Relaxed structures: CsGeTaS5

Hydrostatic pressure was applied to CsGeTaS5. The atoms and the lattice relaxed at each pressure.

CsGeTaS5 (P-1), relaxed in r2SCAN (VASP):
{"group": "P-1", "cell": {"a": 7.086, "b": 7.475, "c": 9.418, "alpha": 67.49, "beta": 77.88, "gamma": 74.01}, "sites": [["Cs", "2i", 0.094, 0.3579, 0.3126], ["Ge", "2i", 0.4813, 0.6993, 0.3718], ["S", "2i", 0.0679, 0.7833, 0.9674], ["S", "2i", 0.1973, 0.8674, 0.2853], ["S", "2i", 0.2767, 0.1423, 0.7095], ["S", "2i", 0.4282, 0.2373, 0.9953], ["S", "2i", 0.4316, 0.6124, 0.6327], ["Ta", "2i", 0.2616, 0.9696, 0.9948]]}

CsGeTaS5 (P-1), relaxed in PBEsol (VASP):
{"group": "P-1", "cell": {"a": 6.939, "b": 7.284, "c": 9.387, "alpha": 67.94, "beta": 76.83, "gamma": 73.0}, "sites": [["Cs", "2i", 0.106, 0.3628, 0.307], ["Ge", "2i", 0.4777, 0.7025, 0.3715], ["S", "2i", 0.0735, 0.7783, 0.9627], ["S", "2i", 0.1842, 0.8709, 0.2858], ["S", "2i", 0.2856, 0.1222, 0.7099], ["S", "2i", 0.419, 0.6182, 0.6341], ["S", "2i", 0.4235, 0.2498, 0.9804], ["Ta", "2i", 0.2577, 0.9807, 0.996]]}

CsGeTaS5 (P-1), at 1 GPa, relaxed in r2SCAN (VASP):
{"group": "P-1", "cell": {"a": 7.029, "b": 7.156, "c": 9.199, "alpha": 69.08, "beta": 77.38, "gamma": 75.05}, "sites": [["Cs", "2i", 0.0989, 0.3575, 0.3212], ["Ge", "2i", 0.4768, 0.7046, 0.375], ["S", "2i", 0.0687, 0.7705, 0.9693], ["S", "2i", 0.1895, 0.8569, 0.2915], ["S", "2i", 0.2945, 0.1091, 0.7086], ["S", "2i", 0.4201, 0.6136, 0.64], ["S", "2i", 0.4366, 0.2473, 0.9943], ["Ta", "2i", 0.2441, 0.0274, 0.9983]]}

CsGeTaS5 (P-1), at 1 GPa, relaxed in PBEsol (VASP) (doubtful: the result may have an error that comes from the set-up or the analysis):
{"group": "P-1", "cell": {"a": 6.892, "b": 6.999, "c": 9.098, "alpha": 69.69, "beta": 76.73, "gamma": 74.16}, "sites": [["Cs", "2i", 0.1041, 0.3641, 0.3168], ["Ge", "2i", 0.4744, 0.7083, 0.3755], ["S", "2i", 0.0745, 0.7654, 0.9647], ["S", "2i", 0.1789, 0.8654, 0.2929], ["S", "2i", 0.2965, 0.0975, 0.7073], ["S", "2i", 0.4136, 0.6165, 0.644], ["S", "2i", 0.4326, 0.2576, 0.9834], ["Ta", "2i", 0.2468, 0.0147, 0.9975]]}

CsGeTaS5 (P-1), at 2 GPa, relaxed in r2SCAN (VASP):
{"group": "P-1", "cell": {"a": 6.982, "b": 7.001, "c": 8.992, "alpha": 70.46, "beta": 77.55, "gamma": 74.93}, "sites": [["Cs", "2i", 0.0924, 0.3669, 0.3238], ["Ge", "2i", 0.4767, 0.7075, 0.3777], ["S", "2i", 0.0702, 0.7647, 0.9681], ["S", "2i", 0.1875, 0.8642, 0.2949], ["S", "2i", 0.2928, 0.1062, 0.704], ["S", "2i", 0.4214, 0.614, 0.6462], ["S", "2i", 0.4361, 0.2522, 0.9958], ["Ta", "2i", 0.2447, 0.0256, 0.998]]}

CsGeTaS5 (P-1), at 2 GPa, relaxed in PBEsol (VASP) (doubtful: the result may have an error that comes from the set-up or the analysis):
{"group": "P-1", "cell": {"a": 6.841, "b": 6.849, "c": 8.878, "alpha": 77.11, "beta": 71.21, "gamma": 74.18}, "sites": [["Cs", "2i", 0.3756, 0.0947, 0.3199], ["Ge", "2i", 0.2884, 0.5255, 0.6211], ["S", "2i", 0.0963, 0.2926, 0.7019], ["S", "2i", 0.1261, 0.8224, 0.7033], ["S", "2i", 0.2411, 0.9251, 0.0361], ["S", "2i", 0.2626, 0.4318, 0.9859], ["S", "2i", 0.3837, 0.5831, 0.349], ["Ta", "2i", 0.0105, 0.2482, 0.9973]]}

CsGeTaS5 (P-1), at 3 GPa, relaxed in r2SCAN (VASP):
{"group": "P-1", "cell": {"a": 6.893, "b": 6.94, "c": 8.85, "alpha": 77.63, "beta": 71.37, "gamma": 74.86}, "sites": [["Cs", "2i", 0.3731, 0.0888, 0.3249], ["Ge", "2i", 0.2899, 0.524, 0.6201], ["S", "2i", 0.1032, 0.2922, 0.7004], ["S", "2i", 0.1305, 0.8146, 0.7023], ["S", "2i", 0.2396, 0.9286, 0.0323], ["S", "2i", 0.2559, 0.4357, 0.9964], ["S", "2i", 0.3868, 0.5778, 0.3492], ["Ta", "2i", 0.0231, 0.2454, 0.9977]]}

CsGeTaS5 (P-1), at 3 GPa, relaxed in PBEsol (VASP) (doubtful: the result may have an error that comes from the set-up or the analysis):
{"group": "P-1", "cell": {"a": 6.739, "b": 6.81, "c": 8.729, "alpha": 77.3, "beta": 72.1, "gamma": 74.26}, "sites": [["Cs", "2i", 0.3817, 0.0903, 0.3216], ["Ge", "2i", 0.2856, 0.5258, 0.6185], ["S", "2i", 0.0939, 0.2909, 0.6982], ["S", "2i", 0.1211, 0.824, 0.7003], ["S", "2i", 0.2461, 0.9253, 0.0358], ["S", "2i", 0.2661, 0.4311, 0.9876], ["S", "2i", 0.3851, 0.5815, 0.3439], ["Ta", "2i", 0.0071, 0.2491, 0.9973]]}
